Relaxed structures: InVO4

Biaxial strain was applied to InVO4 in the (100) plane. Positive strain is tensile. The atoms and the rest of the lattice relaxed, so that the only stress is the imposed one.

InVO4 (Cmcm), relaxed in LDA (CP2K):
{"group": "Cmcm", "cell": {"a": 5.706, "b": 8.41, "c": 6.602}, "sites": [["In", "4a", 0, 0, 0], ["O", "8f", 0, 0.2503, 0.5439], ["O", "8g", 0.2428, 0.0217, 0.25], ["V", "4c", 0, 0.3623, 0.75]]}

InVO4 (Cmcm), -1.5% biaxial strain in the (100) plane, relaxed in r2SCAN (our DFT code):
{"group": "Cmcm", "cell": {"a": 5.804, "b": 8.395, "c": 6.545}, "sites": [["In", "4a", 0, 0, 0], ["O", "8f", 0, 0.252, 0.5423], ["O", "8g", 0.2434, 0.0206, 0.25], ["V", "4c", 0, 0.3648, 0.75]]}

InVO4 (Cmcm), -1.5% biaxial strain in the (100) plane, relaxed in PBEsol (our DFT code):
{"group": "Cmcm", "cell": {"a": 5.796, "b": 8.42, "c": 6.543}, "sites": [["In", "4a", 0, 0, 0], ["O", "8f", 0, 0.2512, 0.5424], ["O", "8g", 0.2435, 0.0211, 0.25], ["V", "4c", 0, 0.3641, 0.75]]}

InVO4 (Cmcm), -1.5% biaxial strain in the (100) plane, relaxed in LDA (CP2K):
{"group": "Cmcm", "cell": {"a": 5.767, "b": 8.282, "c": 6.504}, "sites": [["In", "4a", 0, 0, 0], ["O", "8f", 0, 0.2544, 0.5405], ["O", "8g", 0.2434, 0.017, 0.25], ["V", "4c", 0, 0.3675, 0.75]]}

InVO4 (Cmcm), -0.75% biaxial strain in the (100) plane, relaxed in r2SCAN (our DFT code):
{"group": "Cmcm", "cell": {"a": 5.774, "b": 8.459, "c": 6.595}, "sites": [["In", "4a", 0, 0, 0], ["O", "8f", 0, 0.25, 0.544], ["O", "8g", 0.2433, 0.0227, 0.25], ["V", "4c", 0, 0.3623, 0.75]]}

InVO4 (Cmcm), -0.75% biaxial strain in the (100) plane, relaxed in PBEsol (our DFT code):
{"group": "Cmcm", "cell": {"a": 5.766, "b": 8.484, "c": 6.593}, "sites": [["In", "4a", 0, 0, 0], ["O", "8f", 0, 0.2492, 0.5441], ["O", "8g", 0.2433, 0.0232, 0.25], ["V", "4c", 0, 0.3616, 0.75]]}

InVO4 (Cmcm), -0.75% biaxial strain in the (100) plane, relaxed in LDA (CP2K):
{"group": "Cmcm", "cell": {"a": 5.737, "b": 8.345, "c": 6.553}, "sites": [["In", "4a", 0, 0, 0], ["O", "8f", 0, 0.2523, 0.5422], ["O", "8g", 0.2431, 0.0194, 0.25], ["V", "4c", 0, 0.3648, 0.75]]}

InVO4 (Cmcm), +0.75% biaxial strain in the (100) plane, relaxed in r2SCAN (our DFT code):
{"group": "Cmcm", "cell": {"a": 5.716, "b": 8.587, "c": 6.694}, "sites": [["In", "4a", 0, 0, 0], ["O", "8f", 0, 0.246, 0.5475], ["O", "8g", 0.2429, 0.027, 0.25], ["V", "4c", 0, 0.3575, 0.75]]}

InVO4 (Cmcm), +0.75% biaxial strain in the (100) plane, relaxed in PBEsol (our DFT code):
{"group": "Cmcm", "cell": {"a": 5.707, "b": 8.612, "c": 6.692}, "sites": [["In", "4a", 0, 0, 0], ["O", "8f", 0, 0.2453, 0.5476], ["O", "8g", 0.2429, 0.0275, 0.25], ["V", "4c", 0, 0.3567, 0.75]]}

InVO4 (Cmcm), +0.75% biaxial strain in the (100) plane, relaxed in LDA (CP2K):
{"group": "Cmcm", "cell": {"a": 5.676, "b": 8.471, "c": 6.652}, "sites": [["In", "4a", 0, 0, 0], ["O", "8f", 0, 0.2483, 0.5457], ["O", "8g", 0.2426, 0.0239, 0.25], ["V", "4c", 0, 0.3598, 0.75]]}

InVO4 (Cmcm), +1.5% biaxial strain in the (100) plane, relaxed in r2SCAN (our DFT code):
{"group": "Cmcm", "cell": {"a": 5.687, "b": 8.651, "c": 6.744}, "sites": [["In", "4a", 0, 0, 0], ["O", "8f", 0, 0.244, 0.5492], ["O", "8g", 0.2427, 0.0291, 0.25], ["V", "4c", 0, 0.3551, 0.75]]}

InVO4 (Cmcm), +1.5% biaxial strain in the (100) plane, relaxed in PBEsol (our DFT code):
{"group": "Cmcm", "cell": {"a": 5.678, "b": 8.676, "c": 6.742}, "sites": [["In", "4a", 0, 0, 0], ["O", "8f", 0, 0.2433, 0.5493], ["O", "8g", 0.2427, 0.0297, 0.25], ["V", "4c", 0, 0.3543, 0.75]]}

InVO4 (Cmcm), +1.5% biaxial strain in the (100) plane, relaxed in LDA (CP2K):
{"group": "Cmcm", "cell": {"a": 5.646, "b": 8.534, "c": 6.702}, "sites": [["In", "4a", 0, 0, 0], ["O", "8f", 0, 0.2462, 0.5474], ["O", "8g", 0.2424, 0.0261, 0.25], ["V", "4c", 0, 0.3574, 0.75]]}

InVO4 (Cmcm), +1.5% biaxial strain in the (100) plane, other dimensions held, relaxed in r2SCAN (our DFT code):
{"group": "Cmcm", "cell": {"a": 5.745, "b": 8.651, "c": 6.744}, "sites": [["In", "4a", 0, 0, 0], ["O", "8f", 0, 0.2442, 0.5498], ["O", "8g", 0.2426, 0.0298, 0.25], ["V", "4c", 0, 0.356, 0.75]]}

InVO4 (Cmcm), +1.5% biaxial strain in the (100) plane, other dimensions held, relaxed in PBEsol (our DFT code):
{"group": "Cmcm", "cell": {"a": 5.736, "b": 8.676, "c": 6.742}, "sites": [["In", "4a", 0, 0, 0], ["O", "8f", 0, 0.2435, 0.5499], ["O", "8g", 0.2425, 0.0304, 0.25], ["V", "4c", 0, 0.3552, 0.75]]}

InVO4 (Cmcm), +1.5% biaxial strain in the (100) plane, other dimensions held, relaxed in LDA (CP2K):
{"group": "Cmcm", "cell": {"a": 5.706, "b": 8.534, "c": 6.702}, "sites": [["In", "4a", 0, 0, 0], ["O", "8f", 0, 0.2464, 0.5481], ["O", "8g", 0.2421, 0.0268, 0.25], ["V", "4c", 0, 0.3584, 0.75]]}
